Tetragonal Co2TaSi3 from first principles

Co2TaSi3 was derived from Co2WSi3 (P-4m2; itself made from CoSi2 by substitution) by replacing W by Ta.

Our DFT code relaxed the cell in r2SCAN, with our DFT code's soft PAW datasets, plane waves to 500 eV, Gaussian smearing of 0.1 eV. A copy was also relaxed with the hybrid HSE06 (our DFT code) and PBEsol (our DFT code).

Computing times, on virtual CPUs of a shared AMD EPYC server
Method | k-points | One run
r2SCAN (our DFT code) | 10×10×7 | 54 s on 1 CPU
r2SCAN (VASP) | 10×10×7 | not given
PBEsol (our DFT code) | 10×10×7 | 31 s on 1 CPU
r2SCAN (our DFT code, second run) | 10×10×7 | 33 s on 1 CPU
MVS (VASP) | 10×10×7 | not given
HSE06 (our DFT code) | 10×10×7 | 46 s on 6 CPUs
PBEsol+DMFT (w2dynamics) | 12×12×8 | not given
One run is the wall time to compute the 6-atom cell from scratch, at fixed geometry with those k-points, plus any analysis of its bands, orbitals and charges, which differs between methods. DMFT's k-points and times are for primitive cells, which can have fewer atoms, and one run covers its bands and all the iterations of its loop.

The properties listed below are for a state with no moment on Co. HSE06 tends to make a metal's bands too wide and its moments too large, so a GGA is often nearer to measurement. The density of states is a broadened average over interpolated bands, and can be 20% or more from the value at the Fermi level itself.

data_Co2TaSi3
_symmetry_space_group_name_H-M 'P-4m2'
_symmetry_Int_Tables_number 115
_cell_length_a 3.85
_cell_length_b 3.85
_cell_length_c 5.596
_cell_angle_alpha 90
_cell_angle_beta 90
_cell_angle_gamma 90
loop_
_atom_site_label
_atom_site_fract_x
_atom_site_fract_y
_atom_site_fract_z
Si1 0.5 0.5 0.5
Si2 0 0 0
Si3 0 0 0.5
Co1 0 0.5 0.2554
Ta1 0.5 0.5 0

Property | Method and value
Formation energy (eV/atom) | r2SCAN gives −0.402, HSE06 gives −0.311, PBEsol gives −0.532
Volume per atom (Å³) | r2SCAN gives 13.82, HSE06 gives 13.69, PBEsol gives 13.73
Bulk modulus (GPa) | HSE06 gives 203, PBEsol gives 198
Density of states at E_F (states/eV per atom) | r2SCAN gives 0.39, HSE06 gives 0.27, PBEsol gives 0.41
Shear modulus (GPa) | HSE06 gives 90, PBEsol gives 84
Debye temperature from elasticity (K) | HSE06 gives 473, PBEsol gives 460

It has no band gap in r2SCAN, and the states at the Fermi level are mainly Co d and Ta d. It has none in HSE06 either. The machine-learned potential PET-OMat-S disagrees on the shear modulus, giving 49 GPa. Dynamical mean-field theory (PBEsol+DMFT in w2dynamics; U = 7.3 eV and J = 0.88 eV on Co d) describes the paramagnet at 600 K. Such results depend on U and J. The paramagnet is a Fermi liquid. It has a mass enhancement of 1.1 and no large unscreened d moment.

At 0 K, r2SCAN finds no imaginary vibration at the zone centre.